Relaxed structures: CsRbAs2F8

In CsRbAs2F8, every As atom was replaced by P, Sb or Bi. Each began in the structure of CsRbAs2F8, and the atoms and the lattice relaxed within its symmetry.

CsRbAs2F8 (C2), relaxed in LDA (CP2K):
{"group": "C2", "cell": {"a": 12.463, "b": 4.589, "c": 7.771, "beta": 102.7}, "sites": [["As", "4c", 0.2436, 0.4675, 0.2356], ["Cs", "2b", 0, 0.5219, 0.5], ["F", "4c", 0.0846, 0.4784, 0.1813], ["F", "4c", 0.0991, 0.0331, 0.7155], ["F", "4c", 0.2335, 0.7606, 0.0802], ["F", "4c", 0.2384, 0.7197, 0.4086], ["Rb", "2a", 0, 0.977, 0]]}

CsRbP2F8 (C2), relaxed in r2SCAN (our DFT code):
{"group": "C2", "cell": {"a": 11.405, "b": 4.935, "c": 8.602, "beta": 104.75}, "sites": [["Cs", "2b", 0, 0.522, 0.5], ["F", "4c", 0.0846, 0.5241, 0.1833], ["F", "4c", 0.0932, 0.0235, 0.7108], ["F", "4c", 0.2452, 0.7087, 0.0989], ["F", "4c", 0.246, 0.6927, 0.3833], ["P", "4c", 0.2452, 0.4881, 0.2367], ["Rb", "2a", 0, 0.0214, 0]]}

CsRbP2F8 (C2), relaxed in LDA (CP2K):
{"group": "C2", "cell": {"a": 11.303, "b": 4.743, "c": 8.2, "beta": 104.62}, "sites": [["Cs", "2b", 0, 0.5171, 0.5], ["F", "4c", 0.0828, 0.5183, 0.1829], ["F", "4c", 0.0927, 0.0195, 0.7115], ["F", "4c", 0.2434, 0.7254, 0.0947], ["F", "4c", 0.2464, 0.6947, 0.3935], ["P", "4c", 0.2448, 0.4842, 0.236], ["Rb", "2a", 0, 0.0164, 0]]}

CsRbSb2F8 (C2), relaxed in r2SCAN (our DFT code):
{"group": "C2", "cell": {"a": 13.39, "b": 4.79, "c": 8.036, "beta": 105.43}, "sites": [["Cs", "2b", 0, 0.5213, 0.5], ["F", "4c", 0.0842, 0.4818, 0.1941], ["F", "4c", 0.1019, 0.0525, 0.727], ["F", "4c", 0.218, 0.7391, 0.0629], ["F", "4c", 0.248, 0.7411, 0.4088], ["Rb", "2a", 0, 0.9715, 0], ["Sb", "4c", 0.2438, 0.4478, 0.2391]]}

CsRbBi2F8 (C2), relaxed in r2SCAN (our DFT code):
{"group": "C2", "cell": {"a": 15.29, "b": 4.179, "c": 7.252, "beta": 99.08}, "sites": [["Bi", "4c", 0.2497, 0.4112, 0.248], ["Cs", "2b", 0, 0.4107, 0.5], ["F", "4c", 0.1016, 0.412, 0.1829], ["F", "4c", 0.1031, 0.9108, 0.7197], ["F", "4c", 0.2163, 0.4061, 0.5689], ["F", "4c", 0.2251, 0.9074, 0.0781], ["Rb", "2a", 0, 0.9118, 0]]}

CsRbBi2F8 (C2), relaxed in LDA (CP2K):
{"group": "C2", "cell": {"a": 14.804, "b": 4.15, "c": 7.194, "beta": 99.24}, "sites": [["Bi", "4c", 0.2494, 0.4098, 0.2477], ["Cs", "2b", 0, 0.4098, 0.5], ["F", "4c", 0.097, 0.4099, 0.1838], ["F", "4c", 0.0991, 0.91, 0.7149], ["F", "4c", 0.2175, 0.4093, 0.5717], ["F", "4c", 0.222, 0.91, 0.075], ["Rb", "2a", 0, 0.9099, 0]]}

CsRbP2F8 (C2), held on the lattice of CsRbAs2F8, relaxed in PBEsol (our DFT code):
{"group": "C2", "cell": {"a": 12.569, "b": 4.787, "c": 8.224, "beta": 103.08}, "sites": [["Cs", "2b", 0, 0.5206, 0.5], ["F", "4c", 0.0951, 0.5098, 0.1911], ["F", "4c", 0.1084, 0.0279, 0.7154], ["F", "4c", 0.2393, 0.727, 0.0988], ["F", "4c", 0.2438, 0.6921, 0.3947], ["P", "4c", 0.244, 0.4875, 0.2384], ["Rb", "2a", 0, 0.0083, 0]]}

CsRbP2F8 (C2), held on the lattice of CsRbAs2F8, relaxed in r2SCAN (our DFT code):
{"group": "C2", "cell": {"a": 12.367, "b": 4.775, "c": 8.336, "beta": 103.09}, "sites": [["Cs", "2b", 0, 0.5212, 0.5], ["F", "4c", 0.0933, 0.517, 0.1896], ["F", "4c", 0.1074, 0.0259, 0.716], ["F", "4c", 0.2406, 0.7173, 0.0976], ["F", "4c", 0.2436, 0.6948, 0.3892], ["P", "4c", 0.2435, 0.4862, 0.238], ["Rb", "2a", 0, 0.014, 0]]}

CsRbP2F8 (C2), held on the lattice of CsRbAs2F8, relaxed in LDA (CP2K):
{"group": "C2", "cell": {"a": 12.462, "b": 4.597, "c": 7.776, "beta": 103.17}, "sites": [["Cs", "2b", 0, 0.5243, 0.5], ["F", "4c", 0.0938, 0.4995, 0.1886], ["F", "4c", 0.1084, 0.031, 0.7166], ["F", "4c", 0.2362, 0.7337, 0.0899], ["F", "4c", 0.243, 0.6999, 0.4015], ["P", "4c", 0.2436, 0.4825, 0.2379], ["Rb", "2a", 0, 0.0002, 0]]}
